Relaxed structures: CoNi3Ge2Si2

In CoNi3Ge2Si2, every Co atom was replaced by Mo or Ru. Each began in the structure of CoNi3Ge2Si2, and the atoms and the lattice relaxed within its symmetry.

MoNi3Ge2Si2 (Pm), relaxed in PBEsol:
{"group": "Pm", "cell": {"a": 5.584, "b": 3.11, "c": 6.108, "beta": 90.84}, "sites": [["Ge", "1a", 0.1742, 0, 0.4466], ["Ge", "1b", 0.313, 0.5, 0.9205], ["Mo", "1b", 0.4962, 0.5, 0.3099], ["Ni", "1a", 0.5209, 0, 0.6868], ["Ni", "1a", 0.9946, 0, 0.8093], ["Ni", "1b", 0.9891, 0.5, 0.1878], ["Si", "1a", 0.6968, 0, 0.0564], ["Si", "1b", 0.8153, 0.5, 0.5827]]}

RuNi3Ge2Si2 (Pm), relaxed in PBEsol:
{"group": "Pm", "cell": {"a": 5.499, "b": 3.103, "c": 6.024, "beta": 90.51}, "sites": [["Ge", "1a", 0.1814, 0, 0.4371], ["Ge", "1b", 0.3123, 0.5, 0.9277], ["Ni", "1a", 0.5155, 0, 0.6965], ["Ni", "1a", 0.9929, 0, 0.8062], ["Ni", "1b", 0.9884, 0.5, 0.1847], ["Ru", "1b", 0.5059, 0.5, 0.3106], ["Si", "1a", 0.6916, 0, 0.0598], ["Si", "1b", 0.8119, 0.5, 0.5774]]}

MoNi3Ge2Si2 (Pm), held on the lattice of CoNi3Ge2Si2, relaxed in PBEsol:
{"group": "Pm", "cell": {"a": 5.292, "b": 3.259, "c": 5.722, "beta": 90.06}, "sites": [["Ge", "1a", 0.1587, 0, 0.5714], ["Ge", "1b", 0.3223, 0.5, 0.0902], ["Mo", "1b", 0.49, 0.5, 0.6801], ["Ni", "1a", 0.0067, 0, 0.1853], ["Ni", "1a", 0.5235, 0, 0.3162], ["Ni", "1b", 0.9833, 0.5, 0.8174], ["Si", "1a", 0.6907, 0, 0.9354], ["Si", "1b", 0.8247, 0.5, 0.4039]]}
